Computed properties of Co2CuSn (Amm2)

This crystal was modelled from Ni2AgSn (Amm2; itself made from Ni3Sn by substitution) by replacing Ag by Cu, then replacing Ni by Co.

GPAW relaxed the cell in PBEsol, with GPAW's PBE PAW data sets, plane waves to 650 eV, Gaussian smearing of 0.1 eV. That geometry also served for r2SCAN (VASP) and LDA (VASP). A copy was also relaxed with the machine-learned potential PET-OMat-S.

Computing times, on virtual CPUs of a shared Intel Xeon server
Method | k-points | One run
PBEsol (GPAW) | 8×8×8 | 6 min on 8 CPUs
LDA (VASP) | 8×8×8 | not given
r2SCAN (VASP) | 8×8×8 | not given
PET-OMat-S | n/a | under 1 s on 1 CPU
PBEsol+DMFT (w2dynamics) | 10×8×8 | not given
One run is the wall time to compute the 8-atom cell from scratch, at fixed geometry with those k-points, plus any analysis of its bands, orbitals and charges, which differs between methods. DMFT's k-points and times are for primitive cells, which can have fewer atoms, and one run covers its bands and all the iterations of its loop.

The density of states is a broadened average over interpolated bands, and can be 20% or more from the value at the Fermi level itself. The spins were started parallel, and another order may lie lower.

Property | Method and value
Formation energy (eV/atom) | PBEsol gives 0.052, PET-OMat-S gives 0.086
Spin moment per atom (μB) | PBEsol gives 0.28, r2SCAN gives 0.72, LDA gives 0.22
Volume per atom (Å³) | PBEsol gives 12.70, PET-OMat-S gives 13.31
Bulk modulus (GPa) | PET-OMat-S gives 141
Density of states within 0.4 eV of E_F (states/eV per atom) | PBEsol gives 1.17, r2SCAN gives 0.86, LDA gives 1.24

It has no band gap in PBEsol, and the states at the Fermi level are mainly Co d. Dynamical mean-field theory (PBEsol+DMFT in w2dynamics; U = 7.3 eV and J = 0.88 eV on Co d) describes the paramagnet at 600 K. Such results depend on U and J. The paramagnet is a Fermi liquid. It has a mass enhancement of 1.9 and no large unscreened d moment.

At 0 K, PET-OMat-S finds no imaginary vibration in a supercell of 64 atoms. In PBEsol it is unstable against its elements.

The crystal is orthorhombic, Amm2 (No. 38), with a = 4.185 Å, b = 5.246 Å, c = 9.256 Å. Its sites are Co 2b (1/2, 0, 0.161), 4d (0, 0.234, 0.078), 2a (0, 0, 0.837); Cu 4e (1/2, 0.267, 0.423); Sn 2b (1/2, 0, 0.667), 2a (0, 0, 0.332).